Relaxed structures: Sc3InN4

In Sc3InN4, one In atom in 4 was replaced by Si, Ge or Sn. All runs used one cell of 32 atoms, in which the atoms and the lattice relaxed.

Si substituting for In in Sc3InN4 (C2/m), 1 in 4, relaxed in PBE:
32
Lattice="-0.0006 -6.3916 0.001 -4.3392 -1.5975 -5.5165 6.1926 -1.5965 -5.4664" pbc="T T T"
N 2.959 -6.591 -9.009
N 2.961 -2.986 -9.029
Sc 1.383 -7.985 -8.235
Sc 1.337 -4.797 -8.207
N -0.02 -6.373 -7.577
N -0.025 -3.214 -7.528
Sc -1.507 -7.965 -6.884
Sc -1.507 -4.82 -6.871
In 3.787 -6.394 -6.828
In 3.808 -3.189 -6.818
N -2.947 -6.402 -6.278
N -2.945 -3.184 -6.279
N 2.274 -4.776 -6.157
N 2.269 -8.006 -6.119
Sc -4.283 -7.957 -5.474
Sc 0.908 -6.394 -5.476
Sc -4.304 -4.815 -5.522
Sc 0.933 -3.187 -5.496
N -0.646 -4.995 -4.761
N -0.628 -1.41 -4.76
N 4.788 -6.403 -4.737
N 4.837 -3.179 -4.703
In -1.937 -3.197 -4.155
Sc 3.334 -4.797 -4.09
Sc 3.331 -1.594 -4.083
Si -1.833 -6.389 -3.977
N 1.865 -3.199 -3.459
N 1.911 -6.389 -3.43
Sc 0.477 -4.791 -2.749
Sc 0.481 -1.599 -2.747
N -1.022 -6.394 -2.281
N -0.921 -3.195 -2.042

Ge substituting for In in Sc3InN4 (C2/m), 1 in 4, relaxed in PBE:
32
Lattice="-0.0013 -6.4225 0.0006 -4.3372 -1.6061 -5.4861 6.2411 -1.6039 -5.4771" pbc="T T T"
Sc 1.918 -9.624 -10.938
N 2.927 -6.538 -8.967
N 2.922 -3.095 -8.98
Sc 1.406 -8.025 -8.218
Sc 1.388 -4.82 -8.199
N 0.002 -6.408 -7.553
N -0.005 -3.225 -7.518
Sc -1.469 -8.022 -6.866
Sc -1.467 -4.823 -6.864
In 3.831 -6.429 -6.831
In 3.842 -3.203 -6.829
N -2.934 -3.203 -6.244
N 2.306 -8.041 -6.113
N -2.883 -6.427 -6.138
N 2.316 -4.802 -6.147
Sc 0.948 -6.424 -5.475
Sc -4.328 -4.821 -5.489
Sc 0.957 -3.209 -5.483
N -0.537 -4.923 -4.779
N -0.54 -1.497 -4.789
N 4.823 -6.432 -4.739
N 4.859 -3.198 -4.721
Ge -1.905 -6.421 -4.122
Sc 3.36 -4.819 -4.089
In -1.925 -3.212 -4.14
Sc 3.358 -1.603 -4.09
N 1.928 -6.414 -3.418
N 1.9 -3.219 -3.433
Sc 0.493 -4.818 -2.745
Sc 0.492 -1.604 -2.739
N -0.978 -6.421 -2.195
N -0.903 -3.218 -2.036

Sn substituting for In in Sc3InN4 (C2/m), 1 in 4, relaxed in PBE:
32
Lattice="-0.001 -6.4559 0.0004 -4.3592 -1.6144 -5.5052 6.2828 -1.6127 -5.504" pbc="T T T"
N 2.886 -6.502 -8.974
N 2.882 -3.181 -8.984
Sc 1.4 -8.069 -8.248
Sc 1.41 -4.844 -8.246
N -0.001 -6.448 -7.579
N -0.007 -3.234 -7.561
Sc -1.463 -8.076 -6.911
Sc -1.455 -4.836 -6.91
In 3.854 -6.45 -6.84
In 3.854 -3.231 -6.841
N -2.942 -3.224 -6.262
N -2.916 -6.459 -6.205
N 2.34 -4.833 -6.164
N 2.337 -8.077 -6.149
Sc 0.978 -6.457 -5.509
Sc 6.271 -4.833 -5.516
Sc 0.966 -3.226 -5.505
Sc 6.27 -1.619 -5.505
N 4.857 -6.46 -4.757
N -0.473 -4.885 -4.828
N 4.877 -3.22 -4.75
N -0.476 -1.57 -4.835
Sn -1.932 -6.456 -4.153
In -1.933 -3.228 -4.154
Sc 3.383 -4.843 -4.104
Sc 3.382 -1.612 -4.112
N 1.942 -6.451 -3.435
N 1.928 -3.232 -3.44
Sc 0.518 -4.834 -2.752
Sc 0.517 -1.62 -2.747
N -0.944 -6.454 -2.114
N -0.909 -3.231 -2.049
